Relaxed structures: TiNbN2

The amount of C in TiNbN2 was varied, by putting it in place of one N atom (next to 4 Nb and 2 Ti) in cells of 32, 16 and 8 atoms. In each cell the atoms and the lattice relaxed.

TiNbN2 (Pmm2), relaxed in WC (GPAW):
{"group": "Pmm2", "cell": {"a": 2.771, "b": 2.903, "c": 5.035}, "sites": [["N", "1a", 0, 0, 0.6621], ["N", "1b", 0, 0.5, 0.1702], ["Nb", "1d", 0.5, 0.5, 0.8375], ["Ti", "1c", 0.5, 0, 0.3302]]}

C substituting for N (next to 4 Nb and 2 Ti) in TiNbN2 (Pmm2), 6.25% C, relaxed in PBE (VASP):
{"group": "Fmm2", "cell": {"a": 11.169, "b": 11.753, "c": 10.181}, "sites": [["C", "4a", 0, 0, 0.3318], ["N", "4a", 0, 0, 0.831], ["N", "8b", 0.25, 0.25, 0.33], ["N", "8c", 0, 0.1252, 0.084], ["N", "8c", 0, 0.1258, 0.586], ["N", "8c", 0, 0.2493, 0.8312], ["N", "8d", 0.249, 0, 0.8314], ["N", "16e", 0.2497, 0.125, 0.0857], ["Nb", "16e", 0.1246, 0.1251, 0.4191], ["Nb", "16e", 0.1249, 0.1249, 0.9184], ["Ti", "8d", 0.125, 0, 0.1642], ["Ti", "8d", 0.1252, 0, 0.6653], ["Ti", "16e", 0.1251, 0.2499, 0.665]]}

C substituting for N (next to 4 Nb and 2 Ti) in TiNbN2 (Pmm2), 12.5% C, relaxed in PBE (VASP):
{"group": "Fmm2", "cell": {"a": 5.892, "b": 11.167, "c": 10.203}, "sites": [["C", "4a", 0, 0, 0.6676], ["N", "4a", 0, 0, 0.1687], ["N", "8b", 0.25, 0.25, 0.4139], ["N", "8c", 0, 0.2495, 0.1697], ["N", "8d", 0.2491, 0, 0.9153], ["Nb", "16e", 0.2495, 0.1245, 0.5814], ["Ti", "8c", 0, 0.1251, 0.3349], ["Ti", "8c", 0, 0.1252, 0.8352]]}

C substituting for N (next to 4 Nb and 2 Ti) in TiNbN2 (Pmm2), 25% C, relaxed in PBE (VASP):
8
Lattice="-2.7922 -2.9626 0 -2.7922 2.9626 0 2.7922 0 -5.1242" pbc="T T T"
Nb -1.396 -1.481 -4.288
Nb -1.396 1.481 -4.288
N -2.792 0 -3.408
C 0 0 -3.387
Ti -4.192 0 -1.69
Ti -1.393 0 -1.69
N -2.792 -1.505 -0.874
N -2.792 1.505 -0.874

C substituting for N (next to 4 Nb and 2 Ti) in TiNbN2 (Pmm2), 25% C, relaxed in WC (GPAW):
8
Lattice="-2.7715 -2.9356 0 -2.7715 2.9356 0 2.7715 0 -5.0792" pbc="T T T"
Nb -1.386 -1.468 -4.25
Nb -1.386 1.468 -4.25
N -2.772 0 -3.38
C 0 0 -3.357
Ti -4.158 0 -1.675
Ti -1.385 0 -1.675
N -2.772 -1.49 -0.864
N -2.772 1.49 -0.864

C substituting for N (next to 4 Nb and 2 Ti) in TiNbN2 (Pmm2), 25% C, relaxed in r2SCAN (VASP):
8
Lattice="-2.782 -2.9573 0 -2.782 2.9573 0 2.782 0 -5.1204" pbc="T T T"
Nb -1.391 -1.479 -4.29
Nb -1.391 1.479 -4.29
N -2.782 0 -3.401
C 0 0 -3.377
Ti -4.178 0 -1.683
Ti -1.386 0 -1.683
N -2.782 -1.502 -0.879
N -2.782 1.502 -0.879
